Relaxed structures: YbPbS2

In YbPbS2, every Yb atom was replaced by Sr, Ba or Eu. Each began in the structure of YbPbS2, and the atoms and the lattice relaxed within its symmetry.

SrPbS2 (R-3m), relaxed in PBEsol (VASP):
{"group": "R-3m", "cell": {"a": 4.205, "c": 20.667}, "sites": [["Pb", "3a", 0, 0, 0], ["S", "6c", 0, 0, 0.2493], ["Sr", "3b", 0, 0, 0.5]]}

BaPbS2 (R-3m), relaxed in PBEsol (VASP):
{"group": "R-3m", "cell": {"a": 4.335, "c": 21.132}, "sites": [["Ba", "3b", 0, 0, 0.5], ["Pb", "3a", 0, 0, 0], ["S", "6c", 0, 0, 0.2537]]}

EuPbS2 (R-3m), held on the lattice of YbPbS2, spin-polarized, relaxed in PBEsol (VASP):
{"group": "R-3m", "cell": {"a": 4.038, "c": 20.102}, "sites": [["Eu", "3b", 0, 0, 0.5], ["Pb", "3a", 0, 0, 0], ["S", "6c", 0, 0, 0.2455]]}
